Relaxed structures: Mn3GaC

In Mn3GaC, one Ga atom in 7 was replaced by Si or Hg. All runs used one cell of 35 atoms, in which the atoms and the lattice relaxed.

Mn3GaC (R-3m), spin-polarized, relaxed in r2SCAN:
{"group": "R-3m", "cell": {"a": 5.618, "c": 6.877}, "sites": [["C", "3b", 0, 0, 0.5], ["Ga", "3a", 0, 0, 0], ["Mn", "9e", 0, 0.5, 0]]}

Mn3GaC (started in R-3m), spin-polarized, relaxed in PBEsol:
{"group": "Pm-3m", "cell": {"a": 3.76}, "sites": [["C", "1b", 0.5, 0.5, 0.5], ["Ga", "1a", 0, 0, 0], ["Mn", "3c", 0, 0.5, 0.5]]}

Si substituting for Ga in Mn3GaC (R-3m), 1 in 7, spin-polarized, relaxed in r2SCAN:
{"group": "R-3", "cell": {"a": 14.826, "c": 6.861}, "sites": [["C", "3b", 0, 0, 0.5], ["C", "18f", 0.0477, 0.2386, 0.1668], ["Ga", "18f", 0.0479, 0.2391, 0.6648], ["Mn", "9e", 0, 0.5, 0], ["Mn", "18f", 0.0226, 0.1175, 0.3304], ["Mn", "18f", 0.0232, 0.6174, 0.3365], ["Mn", "18f", 0.0694, 0.8598, 0.0016], ["Si", "3a", 0, 0, 0]]}

Si substituting for Ga in Mn3GaC (R-3m), 1 in 7, spin-polarized, relaxed in PBEsol:
{"group": "R-3", "cell": {"a": 14.04, "c": 6.498}, "sites": [["C", "3b", 0, 0, 0.5], ["C", "18f", 0.0477, 0.2383, 0.1665], ["Ga", "18f", 0.0477, 0.2385, 0.6649], ["Mn", "9e", 0, 0.5, 0], ["Mn", "18f", 0.0228, 0.1171, 0.3288], ["Mn", "18f", 0.0233, 0.6179, 0.3359], ["Mn", "18f", 0.0697, 0.8596, 0.0009], ["Si", "3a", 0, 0, 0]]}

Hg substituting for Ga in Mn3GaC (R-3m), 1 in 7, spin-polarized, relaxed in r2SCAN:
{"group": "R-3", "cell": {"a": 14.919, "c": 6.906}, "sites": [["C", "3b", 0, 0, 0.5], ["C", "18f", 0.0476, 0.2378, 0.1665], ["Ga", "18f", 0.0473, 0.2374, 0.6682], ["Hg", "3a", 0, 0, 0], ["Mn", "9e", 0, 0.5, 0], ["Mn", "18f", 0.0241, 0.6201, 0.3317], ["Mn", "18f", 0.0248, 0.1214, 0.3385], ["Mn", "18f", 0.0735, 0.854, 0.9989]]}

Hg substituting for Ga in Mn3GaC (R-3m), 1 in 7, spin-polarized, relaxed in PBEsol:
{"group": "R-3", "cell": {"a": 14.146, "c": 6.538}, "sites": [["C", "3b", 0, 0, 0.5], ["C", "18f", 0.0476, 0.2386, 0.1674], ["Ga", "18f", 0.0468, 0.2373, 0.6688], ["Hg", "3a", 0, 0, 0], ["Mn", "9e", 0, 0.5, 0], ["Mn", "18f", 0.0246, 0.621, 0.3291], ["Mn", "18f", 0.0252, 0.1222, 0.3404], ["Mn", "18f", 0.0745, 0.8535, 0.9976]]}
